Relaxed structures: WMoO6

In WMoO6, one Mo atom in 4 was replaced by V, Nb or Ta. All runs used one cell of 32 atoms, in which the atoms and the lattice relaxed.

WMoO6 (P4/nmm), relaxed in r2SCAN (VASP):
{"group": "P4/nmm", "origin": 2, "cell": {"a": 5.294, "c": 8.041}, "sites": [["Mo", "2c", 0.25, 0.25, 0.7887], ["O", "2c", 0.25, 0.25, 0.0024], ["O", "2c", 0.25, 0.25, 0.5036], ["O", "8j", 0.0005, 0.0005, 0.7517], ["W", "2c", 0.25, 0.25, 0.2873]]}

WMoO6 (P4/nmm), relaxed in PBE (Quantum ESPRESSO):
{"group": "P4/nmm", "origin": 2, "cell": {"a": 5.322, "c": 8.174}, "sites": [["Mo", "2c", 0.25, 0.25, 0.7891], ["O", "2c", 0.25, 0.25, 0.5014], ["O", "2c", 0.25, 0.25, 0.9999], ["O", "8j", 0.0005, 0.0005, 0.7518], ["W", "2c", 0.25, 0.25, 0.2878]]}

V substituting for Mo in WMoO6 (P4/nmm), 1 in 4, relaxed in r2SCAN (VASP):
{"group": "I4mm", "cell": {"a": 7.459, "c": 16.081}, "sites": [["Mo", "2a", 0, 0, 0.3543], ["Mo", "4b", 0, 0.5, 0.1446], ["O", "2a", 0, 0, 0.2479], ["O", "2a", 0, 0, 0.499], ["O", "2a", 0, 0, 0.7524], ["O", "2a", 0, 0, 0.9974], ["O", "4b", 0, 0.5, 0.0022], ["O", "4b", 0, 0.5, 0.2512], ["O", "8d", 0, 0.2485, 0.3738], ["O", "8d", 0, 0.2488, 0.8741], ["O", "8d", 0, 0.2501, 0.6267], ["O", "8d", 0, 0.2508, 0.1255], ["V", "2a", 0, 0, 0.8536], ["W", "2a", 0, 0, 0.1044], ["W", "2a", 0, 0, 0.607], ["W", "4b", 0, 0.5, 0.3938]]}

V substituting for Mo in WMoO6 (P4/nmm), 1 in 4, relaxed in PBE (Quantum ESPRESSO):
{"group": "I4mm", "cell": {"a": 7.496, "c": 16.437}, "sites": [["Mo", "2a", 0, 0, 0.3538], ["Mo", "4b", 0, 0.5, 0.1451], ["O", "2a", 0, 0, 0.2494], ["O", "2a", 0, 0, 0.5], ["O", "2a", 0, 0, 0.7539], ["O", "2a", 0, 0, 0.9998], ["O", "4b", 0, 0.5, 0.0007], ["O", "4b", 0, 0.5, 0.2495], ["O", "8d", 0, 0.2484, 0.3737], ["O", "8d", 0, 0.2491, 0.874], ["O", "8d", 0, 0.2501, 0.6265], ["O", "8d", 0, 0.2509, 0.1259], ["V", "2a", 0, 0, 0.8526], ["W", "2a", 0, 0, 0.1048], ["W", "2a", 0, 0, 0.606], ["W", "4b", 0, 0.5, 0.3943]]}

Nb substituting for Mo in WMoO6 (P4/nmm), 1 in 4, relaxed in r2SCAN (VASP):
{"group": "I4mm", "cell": {"a": 7.527, "c": 16.082}, "sites": [["Mo", "2a", 0, 0, 0.358], ["Mo", "4b", 0, 0.5, 0.1436], ["Nb", "2a", 0, 0, 0.8518], ["O", "2a", 0, 0, 0.2511], ["O", "2a", 0, 0, 0.4999], ["O", "2a", 0, 0, 0.7411], ["O", "2a", 0, 0, 0.9991], ["O", "4b", 0, 0.5, 0.0032], ["O", "4b", 0, 0.5, 0.2502], ["O", "8d", 0, 0.2484, 0.3759], ["O", "8d", 0, 0.2496, 0.1267], ["O", "8d", 0, 0.2522, 0.6242], ["O", "8d", 0, 0.2562, 0.8729], ["W", "2a", 0, 0, 0.107], ["W", "2a", 0, 0, 0.609], ["W", "4b", 0, 0.5, 0.395]]}

Nb substituting for Mo in WMoO6 (P4/nmm), 1 in 4, relaxed in PBE (Quantum ESPRESSO):
{"group": "I4mm", "cell": {"a": 7.567, "c": 16.351}, "sites": [["Mo", "2a", 0, 0, 0.3581], ["Mo", "4b", 0, 0.5, 0.1436], ["Nb", "2a", 0, 0, 0.8507], ["O", "2a", 0, 0, 0.0002], ["O", "2a", 0, 0, 0.2527], ["O", "2a", 0, 0, 0.5013], ["O", "2a", 0, 0, 0.7417], ["O", "4b", 0, 0.5, 0.0023], ["O", "4b", 0, 0.5, 0.2487], ["O", "8d", 0, 0.2483, 0.3762], ["O", "8d", 0, 0.2496, 0.1267], ["O", "8d", 0, 0.2522, 0.6244], ["O", "8d", 0, 0.2563, 0.8726], ["W", "2a", 0, 0, 0.1067], ["W", "2a", 0, 0, 0.609], ["W", "4b", 0, 0.5, 0.3954]]}

Ta substituting for Mo in WMoO6 (P4/nmm), 1 in 4, relaxed in r2SCAN (VASP):
{"group": "I4mm", "cell": {"a": 7.536, "c": 16.005}, "sites": [["Mo", "2a", 0, 0, 0.3584], ["Mo", "4b", 0, 0.5, 0.1431], ["O", "2a", 0, 0, 0.2507], ["O", "2a", 0, 0, 0.5002], ["O", "2a", 0, 0, 0.7405], ["O", "2a", 0, 0, 0.9983], ["O", "4b", 0, 0.5, 0.0032], ["O", "4b", 0, 0.5, 0.2504], ["O", "8d", 0, 0.2484, 0.3759], ["O", "8d", 0, 0.2494, 0.1265], ["O", "8d", 0, 0.2527, 0.6241], ["O", "8d", 0, 0.2562, 0.8732], ["Ta", "2a", 0, 0, 0.8535], ["W", "2a", 0, 0, 0.1072], ["W", "2a", 0, 0, 0.6102], ["W", "4b", 0, 0.5, 0.3944]]}

Ta substituting for Mo in WMoO6 (P4/nmm), 1 in 4, relaxed in PBE (Quantum ESPRESSO):
{"group": "I4mm", "cell": {"a": 7.579, "c": 16.217}, "sites": [["Mo", "2a", 0, 0, 0.3586], ["Mo", "4b", 0, 0.5, 0.143], ["O", "2a", 0, 0, 0.252], ["O", "2a", 0, 0, 0.5014], ["O", "2a", 0, 0, 0.741], ["O", "2a", 0, 0, 0.999], ["O", "4b", 0, 0.5, 0.0025], ["O", "4b", 0, 0.5, 0.2493], ["O", "8d", 0, 0.2483, 0.3761], ["O", "8d", 0, 0.2494, 0.1264], ["O", "8d", 0, 0.2528, 0.6243], ["O", "8d", 0, 0.2562, 0.873], ["Ta", "2a", 0, 0, 0.853], ["W", "2a", 0, 0, 0.1069], ["W", "2a", 0, 0, 0.6105], ["W", "4b", 0, 0.5, 0.3946]]}
